Crystal record: Ag5Cu2Au (P1)

Ag5Cu2Au was built from Ag5Cu3 (Pmm2) by replacing 33.3% of the Cu by Au in an ordered pattern, then rearranging the Au and Cu atoms into a pattern of space group P1.

r2SCAN: meta-GGA DFT (VASP), gave the structure
PBEsol: plane-wave DFT (GPAW), relaxed for itself
MACE-MPA-0: machine-learned potential, relaxed for itself

Computing times, on virtual CPUs of a shared Intel Xeon server
Method | k-points | One run
r2SCAN (VASP) | 5×5×5 | not given
r2SCAN (GPAW) | 5×5×5 | 9.2 min on 8 CPUs
PBEsol (GPAW) | 5×5×5 | 4.9 min on 8 CPUs
MACE-MPA-0 | n/a | under 1 s on 1 CPU
One run is the wall time to compute the 16-atom cell from scratch, at fixed geometry with those k-points, plus any analysis of its bands, orbitals and charges, which differs between methods.

The density of states is a broadened average over interpolated bands, and can be 20% or more from the value at the Fermi level itself. The k-mesh alone can make changes of about 3% in the density of states, so its trend here is hardly resolved.

Triclinic, P1 (No. 1), with a = 5.810 Å, b = 5.829 Å, c = 8.095 Å, α = 89.7°, β = 69.1°, γ = 89.7°
Au (0.017, 0.008, 0.998), (0.619, 0.768, 0.225)
Cu (0.495, 0.007, 0.992), (0.148, 0.768, 0.227), (0.622, 0.235, 0.227), (0.152, 0.230, 0.230)
Ag (0.771, 0.003, 0.469), (0.253, 0.004, 0.482), (0.001, 0.496, 0.010), (0.493, 0.488, 0.000), (0.777, 0.496, 0.455), (0.260, 0.496, 0.466), (0.388, 0.748, 0.736), (0.874, 0.750, 0.744), (0.388, 0.252, 0.733), (0.875, 0.250, 0.741)

At 0 K, MACE-MPA-0 finds no imaginary vibration in a supercell of 64 atoms. In r2SCAN another ordering, of space group Pmm2, lies 13 meV/atom lower.

Property | Method and value
Formation energy (eV/atom) | r2SCAN gives 0.034, PBEsol gives 0.031, MACE-MPA-0 gives 0.031
Volume per atom (Å³) | r2SCAN gives 16.01, PBEsol gives 15.55, MACE-MPA-0 gives 16.62
Bulk modulus (GPa) | MACE-MPA-0 gives 94
Density of states within 0.4 eV of E_F (states/eV per atom) | r2SCAN gives 0.26, PBEsol gives 0.28

It has no band gap in r2SCAN.